Relaxed structures: AlSb

A uniaxial stress strained AlSb along [111]. Positive strain is tensile. The atoms and the rest of the lattice relaxed, so that the only stress is the imposed one.

AlSb (F-43m), -1% uniaxial strain along [111], relaxed in r2SCAN (VASP):
{"group": "R3m", "cell": {"a": 4.382, "c": 10.603}, "sites": [["Al", "3a", 0, 0, 0.9994], ["Sb", "3a", 0, 0, 0.2506]]}

AlSb (F-43m), -1% uniaxial strain along [111], relaxed in LDA (Quantum ESPRESSO):
{"group": "R3m", "cell": {"a": 4.327, "c": 10.469}, "sites": [["Al", "3a", 0, 0, 0.9993], ["Sb", "3a", 0, 0, 0.2507]]}

AlSb (F-43m), -2% uniaxial strain along [111], relaxed in r2SCAN (VASP):
{"group": "R3m", "cell": {"a": 4.391, "c": 10.496}, "sites": [["Al", "3a", 0, 0, 0.0013], ["Sb", "3a", 0, 0, 0.7487]]}

AlSb (F-43m), -2% uniaxial strain along [111], relaxed in PBEsol (VASP):
{"group": "R3m", "cell": {"a": 4.382, "c": 10.47}, "sites": [["Al", "3a", 0, 0, 0.9986], ["Sb", "3a", 0, 0, 0.2514]]}

AlSb (F-43m), -2% uniaxial strain along [111], relaxed in LDA (Quantum ESPRESSO):
{"group": "R3m", "cell": {"a": 4.337, "c": 10.363}, "sites": [["Al", "3a", 0, 0, 0.9986], ["Sb", "3a", 0, 0, 0.2514]]}

AlSb (F-43m), -3% uniaxial strain along [111], relaxed in r2SCAN (VASP):
{"group": "R3m", "cell": {"a": 4.401, "c": 10.389}, "sites": [["Al", "3a", 0, 0, 0.998], ["Sb", "3a", 0, 0, 0.252]]}

AlSb (F-43m), -3% uniaxial strain along [111], relaxed in PBEsol (VASP):
{"group": "R3m", "cell": {"a": 4.393, "c": 10.363}, "sites": [["Al", "3a", 0, 0, 0.9979], ["Sb", "3a", 0, 0, 0.2521]]}

AlSb (F-43m), -3% uniaxial strain along [111], relaxed in LDA (Quantum ESPRESSO):
{"group": "R3m", "cell": {"a": 4.347, "c": 10.258}, "sites": [["Al", "3a", 0, 0, 0.9979], ["Sb", "3a", 0, 0, 0.2521]]}

AlSb (F-43m), -3% uniaxial strain along [111], other dimensions held, relaxed in r2SCAN (VASP):
{"group": "R3m", "cell": {"a": 4.372, "c": 10.389}, "sites": [["Al", "3a", 0, 0, 0.0017], ["Sb", "3a", 0, 0, 0.7483]]}

AlSb (F-43m), -3% uniaxial strain along [111], other dimensions held, relaxed in PBEsol (VASP):
{"group": "R3m", "cell": {"a": 4.362, "c": 10.363}, "sites": [["Al", "3a", 0, 0, 0.9982], ["Sb", "3a", 0, 0, 0.2518]]}

AlSb (F-43m), -3% uniaxial strain along [111], other dimensions held, relaxed in LDA (Quantum ESPRESSO):
{"group": "R3m", "cell": {"a": 4.317, "c": 10.258}, "sites": [["Al", "3a", 0, 0, 0.0018], ["Sb", "3a", 0, 0, 0.7482]]}
